Orthorhombic Ti3MoS2Se6 from first principles

This crystal was built from W3MoS2Se6 (Pmm2; itself made from WSe2 by substitution) by replacing W by Ti.

The geometry is from r2SCAN+D3(BJ) (our DFT code, 500 eV cutoff) under symmetry constraints. Single-point runs followed with revTPSS (VASP). Values from rVV10 (our DFT code) follow a separate relaxation.

Computing times, on virtual CPUs of a shared AMD EPYC server
Method | k-points | One run
r2SCAN+D3(BJ) (our DFT code) | 10×3×6 | 2.4 min on 1 CPU
rVV10 (our DFT code) | 10×3×6 | 1.9 min on 1 CPU
revTPSS (VASP) | 10×3×6 | not given
SCAN+rVV10 (VASP) | 10×3×6 | not given
HSEsol (VASP) | 5×2×3 | not given
One run is the wall time to compute the 12-atom cell from scratch, at fixed geometry with those k-points, plus any analysis of its bands, orbitals and charges, which differs between methods.

The formation energy's elemental references include the S8 molecule. The density of states is a broadened average over interpolated bands, and can be 20% or more from the value at the Fermi level itself.

Formation energy (eV/atom): r2SCAN+D3(BJ) gives −1.090, rVV10 gives −0.918
Volume per atom (Å³): r2SCAN+D3(BJ) gives 20.86, rVV10 gives 21.61
Bulk modulus (GPa): rVV10 gives 45
Density of states within 0.4 eV of E_F (states/eV per atom): r2SCAN+D3(BJ) gives 0.37, rVV10 gives 0.52, revTPSS gives 0.50
Shear modulus (GPa): rVV10 gives 18

It has no band gap in r2SCAN+D3(BJ), and the states at the Fermi level are mainly Mo d and Ti d. The tight-binding model GFN1-xTB has no result, as it relaxes the crystal to another structure.

At 0 K, r2SCAN+D3(BJ) finds no imaginary vibration at the zone centre.

data_Ti3MoS2Se6
_symmetry_space_group_name_H-M 'Pmm2'
_symmetry_Int_Tables_number 25
_cell_length_a 3.385
_cell_length_b 12.497
_cell_length_c 5.919
_cell_angle_alpha 90
_cell_angle_beta 90
_cell_angle_gamma 90
loop_
_atom_site_label
_atom_site_fract_x
_atom_site_fract_y
_atom_site_fract_z
S1 0 0.3783 0.6682
Se1 0.5 0.1293 0.8321
Se2 0.5 0.3735 0.1719
Se3 0 0.1291 0.3323
Mo1 0 0.5 0.351
Ti1 0.5 0.5 0.8107
Ti2 0 0 0.6647
Ti3 0.5 0 0.1646